V2S2SeTe (P3m1)

This crystal was modelled from Mo2S2SeTe (P3m1; itself made from Mo2S3Se by substitution) by replacing Mo by V.

How was it computed?
We optimised the atoms and lattice with plane-wave PBE+D3(BJ) in GPAW, keeping the symmetry. We then ran the hybrid HSE06 (our DFT code) and r2SCAN (our DFT code) on the result.

Computing times, on virtual CPUs of a shared Intel Xeon (Granite Rapids) server
Method | k-points | One run
PBE+D3(BJ) (GPAW) | 12×12×1 | not given
r2SCAN (our DFT code) | 12×12×1 | 5.8 min on 1 CPU
HSE06 (our DFT code) | 7×7×1 | 6.6 min on 4 CPUs
One run is the wall time to compute the 12-atom cell from scratch, at fixed geometry with those k-points, plus any analysis of its bands, orbitals and charges, which differs between methods.

The density of states is a broadened average over interpolated bands, and can be 20% or more from the value at the Fermi level itself. The spins were started parallel, and another order may lie lower.

What does the calculation predict?
Property | Method and value
Spin moment per atom (μB) | PBE+D3(BJ) gives 0.28, HSE06 gives 0.35, r2SCAN gives 0.32
Volume per atom (Å³) | PBE+D3(BJ) gives 18.92
Density of states within 0.4 eV of E_F (states/eV per atom) | PBE+D3(BJ) gives 0.58, r2SCAN gives 0.34

It has no band gap in PBE+D3(BJ), and the states at the Fermi level are mainly V d. Local-orbital PBE in the program CP2K has no result, as it didn't converge within the allowed steps.

Where are the atoms?
data_V2S2SeTe
_symmetry_space_group_name_H-M 'P3m1'
_symmetry_Int_Tables_number 156
_cell_length_a 3.268
_cell_length_b 3.268
_cell_length_c 24.546
_cell_angle_alpha 90
_cell_angle_beta 90
_cell_angle_gamma 120
loop_
_atom_site_label
_atom_site_fract_x
_atom_site_fract_y
_atom_site_fract_z
S1 0 0 0.4422
S2 0 0 0.324
S3 0 0 0.8007
S4 0.3333 0.6667 0.685
Se1 0.3333 0.6667 0.0608
Se2 0.3333 0.6667 0.5606
V1 0.3333 0.6667 0.3833
V2 0 0 0.1242
V3 0.3333 0.6667 0.8557
V4 0 0 0.6275
Te1 0.3333 0.6667 0.2022
Te2 0 0 0.9338